Relaxed structures: GaBPSb

A uniaxial stress strained GaBPSb along [0001]. Positive strain is tensile. Indices refer to the conventional cell of the ordered crystal (P3m1). The atoms and the rest of the lattice relaxed, so that the only stress is the imposed one.

GaBPSb (P3m1), relaxed in PBE (GPAW):
{"group": "P3m1", "cell": {"a": 3.792, "c": 6.349}, "sites": [["B", "1a", 0, 0, 0.0252], ["Ga", "1b", "1/3", "2/3", 0.4815], ["P", "1a", 0, 0, 0.3393], ["Sb", "1b", "1/3", "2/3", 0.902]]}

GaBPSb (P3m1), relaxed in AM05 (SIESTA):
{"group": "P3m1", "cell": {"a": 3.765, "c": 6.299}, "sites": [["B", "1a", 0, 0, 0.0247], ["Ga", "1b", "1/3", "2/3", 0.4807], ["P", "1a", 0, 0, 0.3422], ["Sb", "1b", "1/3", "2/3", 0.9004]]}

GaBPSb (P3m1), -1.5% uniaxial strain along [0001], relaxed in PBEsol (Quantum ESPRESSO) (doubtful):
{"group": "P3m1", "cell": {"a": 3.744, "c": 6.168}, "sites": [["B", "1a", 0, 0, 0.0239], ["Ga", "1b", "1/3", "2/3", 0.4803], ["P", "1a", 0, 0, 0.3431], ["Sb", "1b", "1/3", "2/3", 0.9007]]}

GaBPSb (P3m1), -1.5% uniaxial strain along [0001], relaxed in PBE (GPAW):
{"group": "P3m1", "cell": {"a": 3.798, "c": 6.255}, "sites": [["B", "1a", 0, 0, 0.024], ["Ga", "1b", "1/3", "2/3", 0.4811], ["P", "1a", 0, 0, 0.3409], ["Sb", "1b", "1/3", "2/3", 0.902]]}

GaBPSb (P3m1), -1.5% uniaxial strain along [0001], relaxed in AM05 (SIESTA):
{"group": "P3m1", "cell": {"a": 3.771, "c": 6.205}, "sites": [["B", "1a", 0, 0, 0.0235], ["Ga", "1b", "1/3", "2/3", 0.4801], ["P", "1a", 0, 0, 0.3438], ["Sb", "1b", "1/3", "2/3", 0.9006]]}

GaBPSb (P3m1), -3% uniaxial strain along [0001], relaxed in PBEsol (Quantum ESPRESSO) (doubtful):
{"group": "P3m1", "cell": {"a": 3.753, "c": 6.075}, "sites": [["B", "1a", 0, 0, 0.0226], ["Ga", "1b", "1/3", "2/3", 0.4794], ["P", "1a", 0, 0, 0.3449], ["Sb", "1b", "1/3", "2/3", 0.9011]]}

GaBPSb (P3m1), -3% uniaxial strain along [0001], relaxed in PBE (GPAW):
{"group": "P3m1", "cell": {"a": 3.806, "c": 6.159}, "sites": [["B", "1a", 0, 0, 0.0226], ["Ga", "1b", "1/3", "2/3", 0.4805], ["P", "1a", 0, 0, 0.3425], ["Sb", "1b", "1/3", "2/3", 0.9023]]}

GaBPSb (P3m1), -3% uniaxial strain along [0001], relaxed in AM05 (SIESTA):
{"group": "P3m1", "cell": {"a": 3.779, "c": 6.11}, "sites": [["B", "1a", 0, 0, 0.0222], ["Ga", "1b", "1/3", "2/3", 0.4793], ["P", "1a", 0, 0, 0.3455], ["Sb", "1b", "1/3", "2/3", 0.901]]}

GaBPSb (P3m1), -4.5% uniaxial strain along [0001], relaxed in PBEsol (Quantum ESPRESSO) (doubtful):
{"group": "P3m1", "cell": {"a": 3.761, "c": 5.981}, "sites": [["B", "1a", 0, 0, 0.0212], ["Ga", "1b", "1/3", "2/3", 0.4784], ["P", "1a", 0, 0, 0.3468], ["Sb", "1b", "1/3", "2/3", 0.9016]]}

GaBPSb (P3m1), -4.5% uniaxial strain along [0001], relaxed in PBE (GPAW):
{"group": "P3m1", "cell": {"a": 3.814, "c": 6.064}, "sites": [["B", "1a", 0, 0, 0.0213], ["Ga", "1b", "1/3", "2/3", 0.4796], ["P", "1a", 0, 0, 0.3444], ["Sb", "1b", "1/3", "2/3", 0.9028]]}

GaBPSb (P3m1), -4.5% uniaxial strain along [0001], relaxed in AM05 (SIESTA):
{"group": "P3m1", "cell": {"a": 3.787, "c": 6.016}, "sites": [["B", "1a", 0, 0, 0.0208], ["Ga", "1b", "1/3", "2/3", 0.4782], ["P", "1a", 0, 0, 0.3474], ["Sb", "1b", "1/3", "2/3", 0.9016]]}

GaBPSb (P3m1), -4.5% uniaxial strain along [0001], other dimensions held, relaxed in PBEsol (Quantum ESPRESSO) (doubtful):
{"group": "P3m1", "cell": {"a": 3.737, "c": 5.981}, "sites": [["B", "1a", 0, 0, 0.0213], ["Ga", "1b", "1/3", "2/3", 0.4791], ["P", "1a", 0, 0, 0.3463], ["Sb", "1b", "1/3", "2/3", 0.9013]]}

GaBPSb (P3m1), -4.5% uniaxial strain along [0001], other dimensions held, relaxed in PBE (GPAW):
{"group": "P3m1", "cell": {"a": 3.792, "c": 6.064}, "sites": [["B", "1a", 0, 0, 0.0213], ["Ga", "1b", "1/3", "2/3", 0.4803], ["P", "1a", 0, 0, 0.3438], ["Sb", "1b", "1/3", "2/3", 0.9026]]}

GaBPSb (P3m1), -4.5% uniaxial strain along [0001], other dimensions held, relaxed in AM05 (SIESTA):
{"group": "P3m1", "cell": {"a": 3.765, "c": 6.016}, "sites": [["B", "1a", 0, 0, 0.021], ["Ga", "1b", "1/3", "2/3", 0.4787], ["P", "1a", 0, 0, 0.3469], ["Sb", "1b", "1/3", "2/3", 0.9013]]}
